Relaxed structures: Mg3Cd3S2Te4

In Mg3Cd3S2Te4, one S atom in 6 (next to 2 Cd and 2 Mg) was replaced by P or Cl. All runs used one cell of 36 atoms, in which the atoms and the lattice relaxed.

P substituting for S (next to 2 Cd and 2 Mg) in Mg3Cd3S2Te4 (P1), 1 in 6, spin-polarized, relaxed in r2SCAN:
36
Lattice="-2.0542 -4.4824 8.6992 -7.3544 -2.2426 -8.6176 9.4072 -6.7229 -0.0824" pbc="T T T"
Mg -1.704 -6.734 -7.313
Cd -4.528 -4.52 -5.645
S -3.306 -6.776 -5.389
Cd 1.03 -8.963 -4.359
Cd 0.974 -4.485 -4.361
Te 2.668 -6.707 -3.938
Te -6.744 -4.499 -3.869
Mg -2.732 -6.737 -2.961
Mg -2.851 -2.235 -2.84
Te -1.139 -8.969 -2.559
Te -1.195 -4.461 -2.562
Mg 3.797 -6.705 -1.4
Mg -5.623 -4.485 -1.333
S 4.9 -8.959 -1.067
S -4.464 -6.731 -1.134
Cd 0.003 -8.977 0.009
Cd -0.017 -4.461 -0.003
Cd -9.384 -6.731 0.081
Te 1.641 -6.712 0.337
Te 1.677 -11.21 0.383
Te 1.686 -2.248 0.374
Mg 5.63 -8.954 1.348
Mg -3.813 -6.724 1.27
Te 7.247 -6.725 1.685
Te -2.199 -8.95 1.757
Te -2.205 -4.495 1.762
Cd 2.678 -6.72 2.935
Cd 2.822 -11.174 2.979
S 4.033 -8.913 3.267
P -5.397 -6.726 3.316
Cd -1.077 -4.485 4.341
Te 0.572 -6.728 4.778
Mg 4.615 -8.958 5.699
Te -3.236 -4.502 6.151
Mg 1.753 -6.739 7.286
S 2.914 -8.965 7.568

P substituting for S (next to 2 Cd and 2 Mg) in Mg3Cd3S2Te4 (P1), 1 in 6, spin-polarized, relaxed in PBEsol:
36
Lattice="-2.0427 -4.4519 8.6357 -7.3141 -2.2185 -8.5504 9.3535 -6.6656 -0.076" pbc="T T T"
Mg -1.712 -6.666 -7.242
Cd -4.519 -4.423 -5.596
S -3.334 -6.697 -5.353
Cd 1.027 -8.886 -4.316
Cd 0.979 -4.443 -4.328
Te 2.641 -6.649 -3.909
Te -6.72 -4.462 -3.839
Mg -2.726 -6.669 -2.945
Mg -2.822 -2.22 -2.839
Te -1.13 -8.893 -2.541
Te -1.158 -4.426 -2.536
Mg 3.783 -6.654 -1.387
Mg -5.59 -4.449 -1.316
S 4.883 -8.888 -1.053
S -4.429 -6.67 -1.111
Cd 0 -8.904 0.003
Cd -0.002 -4.425 0.002
Cd -9.341 -6.673 0.092
Te 1.625 -6.663 0.339
Te 1.648 -11.116 0.389
Te 1.661 -2.221 0.375
Mg -3.779 -6.666 1.293
Mg 5.586 -8.886 1.353
Te 7.208 -6.668 1.687
Te -2.162 -8.884 1.752
Te -2.161 -4.451 1.754
Cd 2.658 -6.668 2.916
Cd 2.794 -11.135 2.964
S 3.967 -8.861 3.239
P -5.345 -6.673 3.295
Cd -1.067 -4.454 4.313
Te 0.567 -6.675 4.744
Mg 4.577 -8.894 5.651
Te -3.198 -4.468 6.111
Mg 1.748 -6.681 7.243
S 2.897 -8.895 7.519

Cl substituting for S (next to 2 Cd and 2 Mg) in Mg3Cd3S2Te4 (P1), 1 in 6, relaxed in r2SCAN:
36
Lattice="-2.0718 -4.5517 8.6629 -7.3907 -2.2616 -8.5671 9.4369 -6.7774 -0.0682" pbc="T T T"
Mg -1.732 -6.822 -7.264
Cd -4.5 -4.717 -5.417
S -3.299 -7.019 -5.348
Cd 0.946 -9.102 -4.318
Cd 0.963 -4.516 -4.291
Te 2.591 -6.812 -3.866
Te -6.857 -4.573 -3.821
Mg -2.791 -6.813 -2.933
Mg -2.82 -2.269 -2.876
Te -1.261 -4.514 -2.566
Te -1.225 -9.07 -2.521
Mg 3.812 -6.784 -1.356
Mg -5.627 -4.534 -1.345
S 4.923 -9.052 -1.104
S -4.501 -6.797 -1.071
S 4.96 -4.539 -1.121
Cd 0.083 -4.454 -0.057
Cd -0.051 -9.065 0.017
Cd 0.061 -0.102 0.023
Te 1.614 -11.342 0.307
Te 1.615 -6.811 0.339
Te 1.784 -2.271 0.498
Mg 5.674 -9.059 1.319
Mg -3.684 -6.744 1.277
Te 7.267 -6.804 1.659
Te -2.131 -4.508 1.721
Te -2.261 -9.07 1.788
Cd 2.477 -10.932 2.889
Cd 2.683 -6.863 2.93
S 4.08 -9.035 3.265
Cl -5.269 -6.392 3.263
Cd -1.11 -4.573 4.348
Te 0.558 -6.829 4.78
Mg 4.623 -9.091 5.716
Te -3.278 -4.603 6.156
Mg 1.76 -6.821 7.292

Cl substituting for S (next to 2 Cd and 2 Mg) in Mg3Cd3S2Te4 (P1), 1 in 6, relaxed in PBEsol:
36
Lattice="-2.0557 -4.5122 8.6264 -7.2699 -2.2676 -8.5293 9.3177 -6.7687 -0.1052" pbc="T T T"
Mg -1.678 -6.808 -7.248
Cd -4.495 -4.765 -5.578
S -3.246 -6.97 -5.334
Cd 0.973 -9.07 -4.31
Cd 0.967 -4.507 -4.274
Te 2.572 -6.787 -3.884
Te -6.683 -4.525 -3.833
Mg -2.745 -6.799 -2.919
Mg -2.746 -2.233 -2.835
Te -1.173 -9.039 -2.519
Te -1.23 -4.505 -2.548
Mg 3.787 -6.76 -1.381
Mg -5.499 -4.517 -1.33
S 4.881 -9.02 -1.123
S -4.429 -6.783 -1.055
S 4.91 -4.525 -1.132
Cd -0.011 -9.044 0.006
Cd 0.019 -4.487 -0.031
Cd 0.039 -0.057 0.024
Te 1.628 -11.31 0.269
Te 1.598 -6.781 0.31
Te 1.691 -2.275 0.368
Mg 5.6 -9.031 1.286
Mg -3.673 -6.76 1.308
Te 7.183 -6.784 1.646
Te -2.187 -9.041 1.775
Te -2.138 -4.512 1.758
Cd 2.485 -10.927 2.852
Cd 2.658 -6.825 2.886
S 4.015 -8.985 3.212
Cl -5.295 -6.507 3.29
Cd -1.044 -4.513 4.339
Te 0.553 -6.787 4.721
Mg 4.549 -9.032 5.651
Te -3.21 -4.525 6.116
Mg 1.753 -6.787 7.222
